Relaxed structures: In2Al2P3As

One point defect at a time was put into In2Al2P3As: Al vacancy (next to 3 As and 1 P); In vacancy (next to 4 P). The perfect cell has 32 atoms. Its lattice was held, and the atoms relaxed.

In2Al2P3As (R3m), relaxed in r2SCAN (VASP):
{"group": "R3m", "cell": {"a": 4.057, "c": 39.748}, "sites": [["Al", "3a", 0, 0, 0.2494], ["Al", "3a", 0, 0, 0.7515], ["As", "3a", 0, 0, 0.065], ["In", "3a", 0, 0, 0.5007], ["In", "3a", 0, 0, 0.9987], ["P", "3a", 0, 0, 0.3087], ["P", "3a", 0, 0, 0.5652], ["P", "3a", 0, 0, 0.8107]]}

A neutral Al vacancy (next to 3 As and 1 P) in In2Al2P3As (R3m), 32-atom cell, spin-polarized, relaxed in r2SCAN (VASP):
{"group": "R3m", "cell": {"a": 8.114, "c": 39.748}, "sites": [["Al", "3a", 0, 0, 0.2529], ["Al", "9b", 0.0006, 0.5003, 0.2503], ["Al", "9b", 0.1695, 0.339, 0.079], ["As", "3a", 0, 0, 0.4344], ["As", "9b", 0.1796, 0.3592, 0.7686], ["In", "3a", 0, 0, 0.501], ["In", "3a", 0, 0, 0.999], ["In", "9b", 0.1684, 0.3369, 0.8347], ["In", "9b", 0.1763, 0.3526, 0.3336], ["P", "3a", 0, 0, 0.1935], ["P", "3a", 0, 0, 0.698], ["P", "3a", 0, 0, 0.9343], ["P", "9b", 0.1668, 0.3335, 0.5241], ["P", "9b", 0.1683, 0.3366, 0.2686], ["P", "9b", 0.1683, 0.3366, 0.0205]]}

A neutral Al vacancy (next to 3 As and 1 P) in In2Al2P3As (R3m), 32-atom cell, spin-polarized, relaxed in PBE (VASP):
{"group": "R3m", "cell": {"a": 8.183, "c": 40.074}, "sites": [["Al", "3a", 0, 0, 0.7472], ["Al", "9b", 0.0054, 0.5027, 0.2544], ["Al", "9b", 0.1669, 0.3338, 0.0829], ["As", "3a", 0, 0, 0.5655], ["As", "9b", 0.0231, 0.5115, 0.565], ["In", "3a", 0, 0, 0.001], ["In", "3a", 0, 0, 0.4988], ["In", "9b", 0.0036, 0.5018, 0.4986], ["In", "9b", 0.0194, 0.5097, 0.9998], ["P", "3a", 0, 0, 0.0657], ["P", "3a", 0, 0, 0.3018], ["P", "3a", 0, 0, 0.8065], ["P", "9b", 0.0004, 0.5002, 0.8091], ["P", "9b", 0.0033, 0.5017, 0.0647], ["P", "9b", 0.0034, 0.5017, 0.3128]]}

A neutral In vacancy (next to 4 P) in In2Al2P3As (R3m), 32-atom cell, spin-polarized, relaxed in r2SCAN (VASP):
{"group": "R3m", "cell": {"a": 8.114, "c": 39.748}, "sites": [["Al", "3a", 0, 0, 0.2513], ["Al", "3a", 0, 0, 0.7486], ["Al", "9b", 0.0036, 0.5018, 0.7467], ["Al", "9b", 0.0047, 0.5024, 0.2516], ["As", "3a", 0, 0, 0.4335], ["As", "9b", 0.1669, 0.3338, 0.7686], ["In", "3a", 0, 0, 0.5002], ["In", "9b", 0.0054, 0.5027, 0.001], ["In", "9b", 0.1667, 0.3335, 0.8348], ["P", "3a", 0, 0, 0.1919], ["P", "3a", 0, 0, 0.6895], ["P", "3a", 0, 0, 0.9315], ["P", "9b", 0.0006, 0.5003, 0.9359], ["P", "9b", 0.0008, 0.5004, 0.1918], ["P", "9b", 0.0261, 0.5131, 0.6878]]}

A neutral In vacancy (next to 4 P) in In2Al2P3As (R3m), 32-atom cell, spin-polarized, relaxed in PBE (VASP):
{"group": "R3m", "cell": {"a": 8.183, "c": 40.074}, "sites": [["Al", "3a", 0, 0, 0.2486], ["Al", "3a", 0, 0, 0.7517], ["Al", "9b", 0.1683, 0.3366, 0.5816], ["Al", "9b", 0.1685, 0.337, 0.087], ["As", "3a", 0, 0, 0.0666], ["As", "9b", 0.0005, 0.5003, 0.0648], ["In", "3a", 0, 0, 0.9996], ["In", "9b", 0.0002, 0.5001, 0.9984], ["In", "9b", 0.1699, 0.3397, 0.8323], ["P", "3a", 0, 0, 0.308], ["P", "3a", 0, 0, 0.5683], ["P", "3a", 0, 0, 0.8107], ["P", "9b", 0.1669, 0.3338, 0.8974], ["P", "9b", 0.167, 0.334, 0.6414], ["P", "9b", 0.181, 0.362, 0.1457]]}
